Relaxed structures: MgCd2ZnO4

Shear strain was applied to MgCd2ZnO4 between [0001] and [11-20]. The strain is the decrease of the right angle between them, in hundredths of a radian. Indices refer to the conventional cell of the ordered crystal (R3m). Only the atoms relaxed in the strained cells.

MgCd2ZnO4 (R3m), relaxed in LDA (CP2K):
{"group": "R3m", "cell": {"a": 3.345, "c": 33.748}, "sites": [["Cd", "3a", 0, 0, 0.2558], ["Cd", "3a", 0, 0, 0.4977], ["Mg", "3a", 0, 0, 0.7456], ["O", "3a", 0, 0, 0.0616], ["O", "3a", 0, 0, 0.3204], ["O", "3a", 0, 0, 0.5614], ["O", "3a", 0, 0, 0.8032], ["Zn", "3a", 0, 0, 0.0043]]}

MgCd2ZnO4 (R3m), +1.8% shear strain between [0001] and [11-20], relaxed in HSE06 (our DFT code):
8
Lattice="-0.0151 -1.6921 -2.9307 -0.0303 -3.3841 0 -11.2919 1.5897 0.9769" pbc="T T T"
O -4.673 -3.409 -1.955
Mg -2.728 -3.401 -1.954
O -7.751 -1.778 -0.976
Cd -5.575 -1.707 -0.978
O -10.848 -0.126 0.001
Cd -8.653 -0.076 0.001
O -2.111 -0.02 0
Zn -0.153 -0.019 0.001

MgCd2ZnO4 (R3m), +1.8% shear strain between [0001] and [11-20], relaxed in PBEsol (our DFT code):
8
Lattice="-0.0151 -1.6829 -2.9148 -0.0303 -3.3657 0 -11.2926 1.5811 0.9716" pbc="T T T"
O -4.664 -3.387 -1.944
Mg -2.714 -3.381 -1.943
O -7.75 -1.772 -0.971
Cd -5.589 -1.692 -0.973
O -10.859 -0.128 0.001
Cd -8.672 -0.079 0.001
O -2.098 -0.019 0
Zn -0.149 -0.021 0.001

MgCd2ZnO4 (R3m), +1.8% shear strain between [0001] and [11-20], relaxed in r2SCAN (our DFT code):
8
Lattice="-0.0152 -1.6841 -2.9169 -0.0304 -3.3681 0 -11.3349 1.5822 0.9723" pbc="T T T"
O -4.67 -3.383 -1.946
Mg -2.728 -3.383 -1.945
O -7.775 -1.777 -0.971
Cd -5.606 -1.687 -0.974
O -10.902 -0.131 0.001
Cd -8.707 -0.082 0.001
O -2.108 -0.019 0
Zn -0.157 -0.024 0.001

MgCd2ZnO4 (R3m), +1.8% shear strain between [0001] and [11-20], relaxed in LDA (CP2K):
8
Lattice="-0.0151 -1.6727 -2.8972 -0.0301 -3.3453 0 -11.2358 1.5715 0.9657" pbc="T T T"
O -4.638 -3.365 -1.93
Mg -2.693 -3.362 -1.933
O -7.713 -1.761 -0.965
Cd -5.563 -1.681 -0.964
O -10.815 -0.128 -0.001
Cd -8.636 -0.077 0.001
O -2.079 -0.021 -0.001
Zn -0.145 -0.021 -0.001

MgCd2ZnO4 (R3m), +3.6% shear strain between [0001] and [11-20], relaxed in HSE06 (our DFT code):
8
Lattice="-0.0303 -1.6921 -2.9307 -0.0606 -3.3841 0 -11.2767 1.4874 0.9769" pbc="T T T"
O -4.705 -3.432 -1.957
Mg -2.759 -3.418 -1.954
O -7.765 -1.865 -0.974
Cd -5.592 -1.721 -0.981
O -10.847 -0.251 0.001
Cd -8.653 -0.154 0.002
O -2.111 -0.04 0
Zn -0.153 -0.038 0.002

MgCd2ZnO4 (R3m), +3.6% shear strain between [0001] and [11-20], relaxed in PBEsol (our DFT code):
8
Lattice="-0.0303 -1.6829 -2.9148 -0.0606 -3.3657 0 -11.2775 1.4793 0.9716" pbc="T T T"
O -4.695 -3.409 -1.948
Mg -2.745 -3.397 -1.945
O -7.764 -1.859 -0.966
Cd -5.606 -1.703 -0.978
O -10.858 -0.257 0.001
Cd -8.672 -0.154 0.005
O -2.098 -0.039 -0.001
Zn -0.149 -0.043 0.002

MgCd2ZnO4 (R3m), +3.6% shear strain between [0001] and [11-20], relaxed in r2SCAN (our DFT code):
8
Lattice="-0.0304 -1.6841 -2.9169 -0.0608 -3.3681 0 -11.3197 1.4804 0.9723" pbc="T T T"
O -4.702 -3.397 -1.953
Mg -2.76 -3.397 -1.947
O -7.788 -1.874 -0.962
Cd -5.623 -1.689 -0.982
O -10.901 -0.261 0.001
Cd -8.706 -0.168 0.01
O -2.108 -0.037 -0.002
Zn -0.157 -0.046 0.001

MgCd2ZnO4 (R3m), +5.4% shear strain between [0001] and [11-20], relaxed in HSE06 (our DFT code):
8
Lattice="-0.0454 -1.6921 -2.9307 -0.0909 -3.3841 0 -11.2616 1.3851 0.9769" pbc="T T T"
O -4.736 -3.458 -1.96
Mg -2.79 -3.434 -1.955
O -7.778 -1.951 -0.972
Cd -5.608 -1.737 -0.985
O -10.846 -0.376 0.003
Cd -8.653 -0.232 0.005
O -2.111 -0.059 -0.001
Zn -0.153 -0.056 0.004

MgCd2ZnO4 (R3m), +5.4% shear strain between [0001] and [11-20], relaxed in PBEsol (our DFT code):
8
Lattice="-0.0454 -1.6829 -2.9148 -0.0909 -3.3657 0 -11.2623 1.3776 0.9716" pbc="T T T"
O -4.727 -3.43 -1.953
Mg -2.776 -3.411 -1.946
O -7.776 -1.949 -0.962
Cd -5.623 -1.713 -0.984
O -10.856 -0.384 0.003
Cd -8.671 -0.235 0.01
O -2.098 -0.057 -0.002
Zn -0.148 -0.063 0.004

MgCd2ZnO4 (R3m), +5.4% shear strain between [0001] and [11-20], relaxed in r2SCAN (our DFT code):
8
Lattice="-0.0456 -1.6841 -2.9169 -0.0912 -3.3681 0 -11.3045 1.3785 0.9723" pbc="T T T"
O -4.734 -3.408 -1.963
Mg -2.792 -3.409 -1.951
Cd -5.642 -1.687 -0.995
O -7.799 -1.976 -0.949
O -10.899 -0.389 0.002
Cd -8.705 -0.26 0.024
O -2.108 -0.054 -0.005
Zn -0.157 -0.068 0.003

MgCd2ZnO4 (R3m), +5.4% shear strain between [0001] and [11-20], relaxed in LDA (CP2K):
8
Lattice="-0.0452 -1.6727 -2.8972 -0.0904 -3.3453 0 -11.2057 1.3692 0.9657" pbc="T T T"
O -4.701 -3.409 -1.939
Mg -2.756 -3.393 -1.932
O -7.739 -1.935 -0.957
Cd -5.597 -1.702 -0.976
O -10.811 -0.382 0.001
Cd -8.634 -0.23 0.009
O -2.078 -0.059 -0.001
Zn -0.144 -0.063 0.002
